Relaxed structures: Ba2AlNbO6

In Ba2AlNbO6, one Nb atom in 4 was replaced by Mo, Sn or Bi. All runs used one cell of 40 atoms, in which the atoms and the lattice relaxed.

Ba2AlNbO6 (Fm-3m), relaxed in LDA (VASP):
{"group": "Fm-3m", "cell": {"a": 7.899}, "sites": [["Al", "4a", 0, 0, 0], ["Ba", "8c", 0.25, 0.25, 0.25], ["Nb", "4b", 0, 0, 0.5], ["O", "24e", 0, 0, 0.2456]]}

Ba2AlNbO6 (Fm-3m), relaxed in r2SCAN+D3(BJ)-ATM (our DFT code):
{"group": "Fm-3m", "cell": {"a": 7.959}, "sites": [["Al", "4a", 0, 0, 0], ["Ba", "8c", 0.25, 0.25, 0.25], ["Nb", "4b", 0, 0, 0.5], ["O", "24e", 0, 0, 0.2474]]}

Ba2AlNbO6 (Fm-3m), relaxed in TM (VASP):
{"group": "Fm-3m", "cell": {"a": 7.967}, "sites": [["Al", "4a", 0, 0, 0], ["Ba", "8c", 0.25, 0.25, 0.25], ["Nb", "4b", 0, 0, 0.5], ["O", "24e", 0, 0, 0.2468]]}

Ba2AlNbO6 (Fm-3m), relaxed in HSEsol (our DFT code):
{"group": "Fm-3m", "cell": {"a": 7.89}, "sites": [["Al", "4a", 0, 0, 0], ["Ba", "8c", 0.25, 0.25, 0.25], ["Nb", "4b", 0, 0, 0.5], ["O", "24e", 0, 0, 0.2481]]}

Mo substituting for Nb in Ba2AlNbO6 (Fm-3m), 1 in 4, spin-polarized, relaxed in r2SCAN (our DFT code):
{"group": "Pm-3m", "cell": {"a": 7.965}, "sites": [["Al", "1a", 0, 0, 0], ["Al", "3c", 0, 0.5, 0.5], ["Ba", "8g", 0.2509, 0.2509, 0.2509], ["Mo", "1b", 0.5, 0.5, 0.5], ["Nb", "3d", 0, 0, 0.5], ["O", "6e", 0, 0, 0.2478], ["O", "6f", 0.2493, 0.5, 0.5], ["O", "12h", 0, 0.2531, 0.5]]}

Mo substituting for Nb in Ba2AlNbO6 (Fm-3m), 1 in 4, spin-polarized, relaxed in PBEsol (our DFT code):
{"group": "Pm-3m", "cell": {"a": 7.924}, "sites": [["Al", "1a", 0, 0, 0], ["Al", "3c", 0, 0.5, 0.5], ["Ba", "8g", 0.2509, 0.2509, 0.2509], ["Mo", "1b", 0.5, 0.5, 0.5], ["Nb", "3d", 0, 0, 0.5], ["O", "6e", 0, 0, 0.2477], ["O", "6f", 0.2497, 0.5, 0.5], ["O", "12h", 0, 0.2533, 0.5]]}

Mo substituting for Nb in Ba2AlNbO6 (Fm-3m), 1 in 4, spin-polarized, relaxed in r2SCAN+D3(BJ)-ATM (our DFT code):
{"group": "Pm-3m", "cell": {"a": 7.948}, "sites": [["Al", "1a", 0, 0, 0], ["Al", "3c", 0, 0.5, 0.5], ["Ba", "8g", 0.2509, 0.2509, 0.2509], ["Mo", "1b", 0.5, 0.5, 0.5], ["Nb", "3d", 0, 0, 0.5], ["O", "6e", 0, 0, 0.2476], ["O", "6f", 0.2492, 0.5, 0.5], ["O", "12h", 0, 0.2533, 0.5]]}

Mo substituting for Nb in Ba2AlNbO6 (Fm-3m), 1 in 4, spin-polarized, relaxed in TM (VASP):
{"group": "Pm-3m", "cell": {"a": 7.958}, "sites": [["Al", "1a", 0, 0, 0], ["Al", "3c", 0, 0.5, 0.5], ["Ba", "8g", 0.2508, 0.2508, 0.2508], ["Mo", "1b", 0.5, 0.5, 0.5], ["Nb", "3d", 0, 0, 0.5], ["O", "6e", 0, 0, 0.247], ["O", "6f", 0.2482, 0.5, 0.5], ["O", "12h", 0, 0.2538, 0.5]]}

Sn substituting for Nb in Ba2AlNbO6 (Fm-3m), 1 in 4, spin-polarized, relaxed in r2SCAN (our DFT code):
{"group": "Pm-3m", "cell": {"a": 7.996}, "sites": [["Al", "1a", 0, 0, 0], ["Al", "3c", 0, 0.5, 0.5], ["Ba", "8g", 0.2512, 0.2512, 0.2512], ["Nb", "3d", 0, 0, 0.5], ["O", "6e", 0, 0, 0.2474], ["O", "6f", 0.2394, 0.5, 0.5], ["O", "12h", 0, 0.2511, 0.5], ["Sn", "1b", 0.5, 0.5, 0.5]]}

Sn substituting for Nb in Ba2AlNbO6 (Fm-3m), 1 in 4, spin-polarized, relaxed in PBEsol (our DFT code):
{"group": "Pm-3m", "cell": {"a": 7.959}, "sites": [["Al", "1a", 0, 0, 0], ["Al", "3c", 0, 0.5, 0.5], ["Ba", "8g", 0.2512, 0.2512, 0.2512], ["Nb", "3d", 0, 0, 0.5], ["O", "6e", 0, 0, 0.2474], ["O", "6f", 0.2392, 0.5, 0.5], ["O", "12h", 0, 0.2512, 0.5], ["Sn", "1b", 0.5, 0.5, 0.5]]}

Sn substituting for Nb in Ba2AlNbO6 (Fm-3m), 1 in 4, spin-polarized, relaxed in r2SCAN+D3(BJ)-ATM (our DFT code):
{"group": "Pm-3m", "cell": {"a": 7.978}, "sites": [["Al", "1a", 0, 0, 0], ["Al", "3c", 0, 0.5, 0.5], ["Ba", "8g", 0.2511, 0.2511, 0.2511], ["Nb", "3d", 0, 0, 0.5], ["O", "6e", 0, 0, 0.2473], ["O", "6f", 0.2394, 0.5, 0.5], ["O", "12h", 0, 0.2514, 0.5], ["Sn", "1b", 0.5, 0.5, 0.5]]}

Sn substituting for Nb in Ba2AlNbO6 (Fm-3m), 1 in 4, spin-polarized, relaxed in TM (VASP):
{"group": "Pm-3m", "cell": {"a": 7.989}, "sites": [["Al", "1a", 0, 0, 0], ["Al", "3c", 0, 0.5, 0.5], ["Ba", "8g", 0.2512, 0.2512, 0.2512], ["Nb", "3d", 0, 0, 0.5], ["O", "6e", 0, 0, 0.2467], ["O", "6f", 0.2385, 0.5, 0.5], ["O", "12h", 0, 0.2519, 0.5], ["Sn", "1b", 0.5, 0.5, 0.5]]}

Bi substituting for Nb in Ba2AlNbO6 (Fm-3m), 1 in 4, relaxed in r2SCAN (our DFT code):
{"group": "Pm-3m", "cell": {"a": 8.013}, "sites": [["Al", "1a", 0, 0, 0], ["Al", "3c", 0, 0.5, 0.5], ["Ba", "8g", 0.2486, 0.2486, 0.2486], ["Bi", "1b", 0.5, 0.5, 0.5], ["Nb", "3d", 0, 0, 0.5], ["O", "6e", 0, 0, 0.2474], ["O", "6f", 0.2388, 0.5, 0.5], ["O", "12h", 0, 0.2513, 0.5]]}

Bi substituting for Nb in Ba2AlNbO6 (Fm-3m), 1 in 4, relaxed in PBEsol (our DFT code):
{"group": "Pm-3m", "cell": {"a": 7.976}, "sites": [["Al", "1a", 0, 0, 0], ["Al", "3c", 0, 0.5, 0.5], ["Ba", "8g", 0.2485, 0.2485, 0.2485], ["Bi", "1b", 0.5, 0.5, 0.5], ["Nb", "3d", 0, 0, 0.5], ["O", "6e", 0, 0, 0.2474], ["O", "6f", 0.2383, 0.5, 0.5], ["O", "12h", 0, 0.2513, 0.5]]}

Bi substituting for Nb in Ba2AlNbO6 (Fm-3m), 1 in 4, relaxed in LDA (VASP):
{"group": "Pm-3m", "cell": {"a": 7.936}, "sites": [["Al", "1a", 0, 0, 0], ["Al", "3c", 0, 0.5, 0.5], ["Ba", "8g", 0.2486, 0.2486, 0.2486], ["Bi", "1b", 0.5, 0.5, 0.5], ["Nb", "3d", 0, 0, 0.5], ["O", "6e", 0, 0, 0.2455], ["O", "6f", 0.2372, 0.5, 0.5], ["O", "12h", 0, 0.2534, 0.5]]}

Bi substituting for Nb in Ba2AlNbO6 (Fm-3m), 1 in 4, relaxed in r2SCAN+D3(BJ)-ATM (our DFT code):
{"group": "Pm-3m", "cell": {"a": 7.995}, "sites": [["Al", "1a", 0, 0, 0], ["Al", "3c", 0, 0.5, 0.5], ["Ba", "8g", 0.2486, 0.2486, 0.2486], ["Bi", "1b", 0.5, 0.5, 0.5], ["Nb", "3d", 0, 0, 0.5], ["O", "6e", 0, 0, 0.2472], ["O", "6f", 0.2388, 0.5, 0.5], ["O", "12h", 0, 0.2515, 0.5]]}

Bi substituting for Nb in Ba2AlNbO6 (Fm-3m), 1 in 4, relaxed in TM (VASP):
{"group": "Pm-3m", "cell": {"a": 8.008}, "sites": [["Al", "1a", 0, 0, 0], ["Al", "3c", 0, 0.5, 0.5], ["Ba", "8g", 0.2486, 0.2486, 0.2486], ["Bi", "1b", 0.5, 0.5, 0.5], ["Nb", "3d", 0, 0, 0.5], ["O", "6e", 0, 0, 0.2467], ["O", "6f", 0.2375, 0.5, 0.5], ["O", "12h", 0, 0.252, 0.5]]}

Bi substituting for Nb in Ba2AlNbO6 (Fm-3m), 1 in 4, relaxed in HSEsol (our DFT code):
{"group": "Pm-3m", "cell": {"a": 7.924}, "sites": [["Al", "1a", 0, 0, 0], ["Al", "3c", 0, 0.5, 0.5], ["Ba", "8g", 0.2487, 0.2487, 0.2487], ["Bi", "1b", 0.5, 0.5, 0.5], ["Nb", "3d", 0, 0, 0.5], ["O", "6e", 0, 0, 0.2479], ["O", "6f", 0.2399, 0.5, 0.5], ["O", "12h", 0, 0.2509, 0.5]]}

Bi substituting for Nb in Ba2AlNbO6 (Fm-3m), 1 in 4, relaxed in HSE06 (our DFT code):
{"group": "Pm-3m", "cell": {"a": 7.986}, "sites": [["Al", "1a", 0, 0, 0], ["Al", "3c", 0, 0.5, 0.5], ["Ba", "8g", 0.2486, 0.2486, 0.2486], ["Bi", "1b", 0.5, 0.5, 0.5], ["Nb", "3d", 0, 0, 0.5], ["O", "6e", 0, 0, 0.2482], ["O", "6f", 0.24, 0.5, 0.5], ["O", "12h", 0, 0.2504, 0.5]]}
